Monoclinic RbCrSn3O8 from first principles

The starting structure is that of KMnSn3O8 (Pc), with Mn replaced by Cr, and K replaced by Rb.

Method
VASP relaxed the atoms and the lattice in PBE+U, with PBE PAW potentials (O, Cr_pv, Rb_sv, Sn_d), a 520 eV cutoff, Gaussian smearing of 0.05 eV, U = 3.7 eV on Cr d and 3×7×2 k-points along the computed cell's own vectors. r2SCAN was run once at that geometry, with no U, from the same starting spins. Its potential for Cr has the 3p shell in the core. The spins are collinear and spin–orbit coupling is left out, so no moment has an orbital part. An atom's moment is the part within a sphere round it, so the atoms' moments needn't add up to the cell's. In a test, such moments on V to Ni lay typically 0.2 to 0.4 μB from measured ordered moments. In a test, a search of spin orders like the one below ended with antiparallel spins for three in four known antiferromagnets, and with parallel ones for seven in eight ferromagnets.

Computing times, on virtual CPUs of a shared Intel Xeon server
Method | k-points | Work | Runs | Total CPU time
PBE+U (VASP) | 3×7×2 | 1 cell of 26 atoms, relaxed | 3 | 2.1 h
r2SCAN (VASP) | 3×7×2 | 1 cell of 26 atoms, fixed geometry | 1 | 2.2 h
A total includes any relaxation, mostly from another method's geometry, and further runs for band edges, spin states, other properties or references, whose cells and meshes can differ.

The PBE+U formation energy is against the pure elements, each relaxed by the same method but with no U on Cr. It includes the fitted corrections of Wang et al. (2021) that the Materials Project uses: −0.687 eV for each O and −1.999 eV for each Cr. In a test on known compounds, such values lay typically 0.05 eV per atom from measured enthalpies, and over 0.18 in one case of ten. It doesn't show whether the crystal is stable against other compounds.

Results
Net spin moment of the 26-atom cell: PBE+U gives 6.00 μB, r2SCAN gives 6.00 μB
Formation energy: PBE+U gives −2.156 eV/atom
Volume: PBE+U gives 13.86 Å³ per atom

In PBE+U the state given has parallel spins, and a gap at the computed k-points. Its spins started with sizes of 4 μB on Cr. The crystal was first relaxed from a start with parallel spins, and one other pattern of signs was then tried at that geometry. The first state is the one given. The other had antiparallel spins that cancel, and lay within 1 meV per atom of Cr of it, above or below. So small a difference leaves the true order open. The relaxation kept the symmetry of the atoms and their starting spins. Any distortions of under 0.02 Å were then averaged out. The crystal started in the space group Pc and ended in Cm.

Structure
The crystal is monoclinic, Cm (No. 8), with a = 14.870 Å, b = 3.214 Å, c = 10.556 Å, β = 134.4°. These and the sites are of the conventional cell, and the computed one has 26 atoms.

Element | Site | Position | Spin moment in PBE+U (μB) | Spin moment in r2SCAN (μB)
O | 2a | 0.2877, 0, 0.3714 | −0.01 | 0.00
O | 2a | 0.2106, 0, 0.6285 | 0.00 | 0.00
O | 2a | 0.9174, 0, 0.7106 | 0.00 | 0.01
O | 2a | 0.5897, 0, 0.2913 | −0.02 | 0.00
O | 2a | 0.9058, 0, 0.9586 | −0.02 | −0.01
O | 2a | 0.5983, 0, 0.0560 | −0.04 | −0.03
O | 2a | 0.9524, 0, 0.3516 | 0.00 | 0.00
O | 2a | 0.5435, 0, 0.6351 | 0.00 | 0.00
Cr | 2a | 0.0984, 0, 0.1820 | 2.96 | 2.91
Rb | 2a | 0.2452, 0, 0.0019 | 0.00 | 0.00
Sn | 2a | 0.4067, 0, 0.8296 | 0.01 | 0.01
Sn | 2a | 0.9080, 0, 0.5057 | 0.01 | 0.01
Sn | 2a | 0.5864, 0, 0.4779 | 0.00 | 0.01